Relaxed structures: Nb4Mn4Ni4Al3Ga

In Nb4Mn4Ni4Al3Ga, every Al atom was replaced by Si, Zn or Tl. Each began in the structure of Nb4Mn4Ni4Al3Ga, and the atoms and the lattice relaxed within its symmetry.

Nb4Mn4Ni4Al3Ga (P-43m), relaxed in PBEsol (our DFT code):
{"group": "P-43m", "cell": {"a": 5.92}, "sites": [["Al", "3d", 0, 0, 0.5], ["Ga", "1b", 0.5, 0.5, 0.5], ["Mn", "4e", 0.2497, 0.2497, 0.7503], ["Nb", "1a", 0, 0, 0], ["Nb", "3c", 0, 0.5, 0.5], ["Ni", "4e", 0.2495, 0.2495, 0.2495]]}

Nb4Mn4Ni4Al3Ga (P-43m), relaxed in HISS (our DFT code):
{"group": "P-43m", "cell": {"a": 5.939}, "sites": [["Al", "3d", 0, 0, 0.5], ["Ga", "1b", 0.5, 0.5, 0.5], ["Mn", "4e", 0.2495, 0.2495, 0.7505], ["Nb", "1a", 0, 0, 0], ["Nb", "3c", 0, 0.5, 0.5], ["Ni", "4e", 0.2495, 0.2495, 0.2495]]}

Nb4Mn4Ni4Al3Ga (P-43m), relaxed in HSE06 (our DFT code):
{"group": "P-43m", "cell": {"a": 5.944}, "sites": [["Al", "3d", 0, 0, 0.5], ["Ga", "1b", 0.5, 0.5, 0.5], ["Mn", "4e", 0.2493, 0.2493, 0.7507], ["Nb", "1a", 0, 0, 0], ["Nb", "3c", 0, 0.5, 0.5], ["Ni", "4e", 0.2493, 0.2493, 0.2493]]}

Nb4Mn4Ni4GaSi3 (P-43m), spin-polarized, unstable to distortion according to a learned potential, relaxed in r2SCAN (our DFT code) (doubtful):
{"group": "P-43m", "cell": {"a": 5.894}, "sites": [["Ga", "1b", 0.5, 0.5, 0.5], ["Mn", "4e", 0.2457, 0.2457, 0.7543], ["Nb", "1a", 0, 0, 0], ["Nb", "3c", 0, 0.5, 0.5], ["Ni", "4e", 0.2483, 0.2483, 0.2483], ["Si", "3d", 0, 0, 0.5]]}

Nb4Mn4Ni4GaSi3 (P-43m), spin-polarized, unstable to distortion according to a learned potential, relaxed in HSE06 (our DFT code) (doubtful):
{"group": "P-43m", "cell": {"a": 6.05}, "sites": [["Ga", "1b", 0.5, 0.5, 0.5], ["Mn", "4e", 0.2476, 0.2476, 0.7524], ["Nb", "1a", 0, 0, 0], ["Nb", "3c", 0, 0.5, 0.5], ["Ni", "4e", 0.2479, 0.2479, 0.2479], ["Si", "3d", 0, 0, 0.5]]}

Nb4Mn4Ni4Zn3Ga (P-43m), relaxed in r2SCAN (our DFT code):
{"group": "P-43m", "cell": {"a": 5.931}, "sites": [["Ga", "1b", 0.5, 0.5, 0.5], ["Mn", "4e", 0.2507, 0.2507, 0.7493], ["Nb", "1a", 0, 0, 0], ["Nb", "3c", 0, 0.5, 0.5], ["Ni", "4e", 0.2494, 0.2494, 0.2494], ["Zn", "3d", 0, 0, 0.5]]}

Nb4Mn4Ni4Zn3Ga (P-43m), relaxed in HISS (our DFT code):
{"group": "P-43m", "cell": {"a": 5.926}, "sites": [["Ga", "1b", 0.5, 0.5, 0.5], ["Mn", "4e", 0.2504, 0.2504, 0.7496], ["Nb", "1a", 0, 0, 0], ["Nb", "3c", 0, 0.5, 0.5], ["Ni", "4e", 0.2511, 0.2511, 0.2511], ["Zn", "3d", 0, 0, 0.5]]}

Nb4Mn4Ni4Zn3Ga (P-43m), relaxed in HSE06 (our DFT code):
{"group": "P-43m", "cell": {"a": 5.936}, "sites": [["Ga", "1b", 0.5, 0.5, 0.5], ["Mn", "4e", 0.2506, 0.2506, 0.7494], ["Nb", "1a", 0, 0, 0], ["Nb", "3c", 0, 0.5, 0.5], ["Ni", "4e", 0.2505, 0.2505, 0.2505], ["Zn", "3d", 0, 0, 0.5]]}

Nb4Mn4Ni4Tl3Ga (P-43m), spin-polarized, not the ground state, relaxed in LDA (VASP) (doubtful):
{"group": "P-43m", "cell": {"a": 6.07}, "sites": [["Ga", "1b", 0.5, 0.5, 0.5], ["Mn", "4e", 0.2591, 0.2591, 0.7409], ["Nb", "1a", 0, 0, 0], ["Nb", "3c", 0, 0.5, 0.5], ["Ni", "4e", 0.2615, 0.2615, 0.2615], ["Tl", "3d", 0, 0, 0.5]]}

Nb4Mn4Ni4Tl3Ga (P-43m), spin-polarized, not the ground state, relaxed in r2SCAN (our DFT code) (doubtful):
{"group": "P-43m", "cell": {"a": 6.281}, "sites": [["Ga", "1b", 0.5, 0.5, 0.5], ["Mn", "4e", 0.2573, 0.2573, 0.7427], ["Nb", "1a", 0, 0, 0], ["Nb", "3c", 0, 0.5, 0.5], ["Ni", "4e", 0.2725, 0.2725, 0.2725], ["Tl", "3d", 0, 0, 0.5]]}

Nb4Mn4Ni4Tl3Ga (P-43m), spin-polarized, not the ground state, relaxed in TM (VASP) (doubtful):
{"group": "P-43m", "cell": {"a": 6.181}, "sites": [["Ga", "1b", 0.5, 0.5, 0.5], ["Mn", "4e", 0.2564, 0.2564, 0.7436], ["Nb", "1a", 0, 0, 0], ["Nb", "3c", 0, 0.5, 0.5], ["Ni", "4e", 0.2647, 0.2647, 0.2647], ["Tl", "3d", 0, 0, 0.5]]}

Nb4Mn4Ni4Tl3Ga (P-43m), spin-polarized, not the ground state, relaxed in HISS (our DFT code) (doubtful):
{"group": "P-43m", "cell": {"a": 6.402}, "sites": [["Ga", "1b", 0.5, 0.5, 0.5], ["Mn", "4e", 0.2548, 0.2548, 0.7452], ["Nb", "1a", 0, 0, 0], ["Nb", "3c", 0, 0.5, 0.5], ["Ni", "4e", 0.273, 0.273, 0.273], ["Tl", "3d", 0, 0, 0.5]]}

Nb4Mn4Ni4Tl3Ga (P-43m), spin-polarized, not the ground state, relaxed in HSE06 (our DFT code) (doubtful):
{"group": "P-43m", "cell": {"a": 6.371}, "sites": [["Ga", "1b", 0.5, 0.5, 0.5], ["Mn", "4e", 0.2543, 0.2543, 0.7457], ["Nb", "1a", 0, 0, 0], ["Nb", "3c", 0, 0.5, 0.5], ["Ni", "4e", 0.2744, 0.2744, 0.2744], ["Tl", "3d", 0, 0, 0.5]]}

Nb4Mn4Ni4Tl3Ga (P-43m), held on the lattice of Nb4Mn4Ni4Al3Ga, relaxed in PBEsol (our DFT code):
{"group": "P-43m", "cell": {"a": 5.92}, "sites": [["Ga", "1b", 0.5, 0.5, 0.5], ["Mn", "4e", 0.2588, 0.2588, 0.7412], ["Nb", "1a", 0, 0, 0], ["Nb", "3c", 0, 0.5, 0.5], ["Ni", "4e", 0.26, 0.26, 0.26], ["Tl", "3d", 0, 0, 0.5]]}

Nb4Mn4Ni4Tl3Ga (P-43m), held on the lattice of Nb4Mn4Ni4Al3Ga, relaxed in r2SCAN (our DFT code):
{"group": "P-43m", "cell": {"a": 5.95}, "sites": [["Ga", "1b", 0.5, 0.5, 0.5], ["Mn", "4e", 0.2583, 0.2583, 0.7417], ["Nb", "1a", 0, 0, 0], ["Nb", "3c", 0, 0.5, 0.5], ["Ni", "4e", 0.2601, 0.2601, 0.2601], ["Tl", "3d", 0, 0, 0.5]]}

Nb4Mn4Ni4Tl3Ga (P-43m), held on the lattice of Nb4Mn4Ni4Al3Ga, relaxed in HISS (our DFT code):
{"group": "P-43m", "cell": {"a": 5.939}, "sites": [["Ga", "1b", 0.5, 0.5, 0.5], ["Mn", "4e", 0.2576, 0.2576, 0.7424], ["Nb", "1a", 0, 0, 0], ["Nb", "3c", 0, 0.5, 0.5], ["Ni", "4e", 0.2604, 0.2604, 0.2604], ["Tl", "3d", 0, 0, 0.5]]}

Nb4Mn4Ni4Tl3Ga (P-43m), held on the lattice of Nb4Mn4Ni4Al3Ga, relaxed in HSE06 (our DFT code):
{"group": "P-43m", "cell": {"a": 5.944}, "sites": [["Ga", "1b", 0.5, 0.5, 0.5], ["Mn", "4e", 0.2579, 0.2579, 0.7421], ["Nb", "1a", 0, 0, 0], ["Nb", "3c", 0, 0.5, 0.5], ["Ni", "4e", 0.2602, 0.2602, 0.2602], ["Tl", "3d", 0, 0, 0.5]]}
